TaNi2Sn (Fm-3m)

This crystal was derived from NbNi2Sn (Fm-3m) by replacing Nb by Ta.

Our DFT code relaxed the cell in r2SCAN, with our DFT code's soft PAW datasets, plane waves to 500 eV, Gaussian smearing of 0.1 eV. That geometry also served for PBEsol+SOC (VASP). A copy was also relaxed with the hybrid HSE06 (our DFT code) and PBEsol (our DFT code).

Computing times, on virtual CPUs of a shared Intel Xeon server
Method | k-points | One run
r2SCAN (our DFT code) | 11×11×11 | 22 s on 1 CPU
r2SCAN (VASP) | 11×11×11 | not given
PBEsol (our DFT code) | 11×11×11 | 17 s on 1 CPU
PBEsol+SOC (VASP) | 11×11×11 | not given
rSCAN (VASP) | 11×11×11 | not given
rMS-RPBEl (VASP) | 11×11×11 | not given
HSE06 (our DFT code) | 9×9×9 | 36 s on 4 CPUs
RPA@PBEsol (VASP) | n/a | not given
PBEsol+DMFT (w2dynamics) | 18×18×18 | not given
One run is the wall time to compute the 4-atom cell from scratch, at fixed geometry with those k-points, plus any analysis of its bands, orbitals and charges, which differs between methods. The RPA's time for a cell covers about twenty starts of its program, on the primitive cell and several k-meshes, which count as one run. DMFT's k-points and times are for primitive cells, which can have fewer atoms, and one run covers its bands and all the iterations of its loop.

The properties listed below are for a state with no moment on Ni. The Fermi velocity is from interpolated bands, which at times puts it 10 to 20% too low. HSE06 tends to make a metal's bands too wide and its moments too large, so a GGA is often nearer to measurement. The density of states is a broadened average over interpolated bands, and can be 20% or more from the value at the Fermi level itself.

The crystal is cubic (Fm-3m). Its primitive cell in extended XYZ format, in Å:
4
Lattice="0 3.0681 3.0681 3.0681 0 3.0681 3.0681 3.0681 0" pbc="T T T"
Ni 1.534 1.534 1.534
Ni 4.602 4.602 4.602
Ta 0 0 0
Sn 3.068 3.068 3.068

At 0 K, r2SCAN finds no imaginary vibration at the zone centre. The RPA's numerical error is about 5 meV per atom in a crystal with a clear gap and 15 in one without (40 in a magnetic metal), or at times three times that, so it doesn't resolve smaller differences. Its formation energies count from magnetic elements whose own energies can be 0.1 to 0.2 eV per atom off. In RPA@PBEsol (VASP), at the r2SCAN geometry and so with some strain energy, this crystal's formation energy from the elements is −0.219 eV/atom.

Property | Method and value
Formation energy (eV/atom) | r2SCAN gives −0.166, HSE06 gives −0.264, PBEsol gives −0.220
Volume per atom (Å³) | r2SCAN gives 14.44, HSE06 gives 14.38, PBEsol gives 14.28
Bulk modulus (GPa) | HSE06 gives 200, PBEsol gives 201
Density of states at E_F (states/eV per atom) | r2SCAN gives 0.42, HSE06 gives 0.32, PBEsol gives 0.47, PBEsol+SOC gives 0.49
Shear modulus (GPa) | HSE06 gives 64, PBEsol gives 48
Debye temperature from elasticity (K) | HSE06 gives 318, PBEsol gives 277
Highest phonon at Γ (cm⁻¹) | r2SCAN gives 186, HSE06 gives 186, PBEsol gives 185
Mean Fermi velocity (10⁵ m/s) | r2SCAN gives 5.1, HSE06 gives 6.7, PBEsol gives 4.6

It has no band gap in r2SCAN, and the states at the Fermi level are mainly Ta d and Ni d. It has none in HSE06 either. Dynamical mean-field theory (PBEsol+DMFT in w2dynamics; U = 8.5 eV and J = 0.93 eV on Ni d) describes the paramagnet at 600 K. Such results depend on U and J. The paramagnet is a Fermi liquid. It has a mass enhancement of 1.1 and no large unscreened d moment.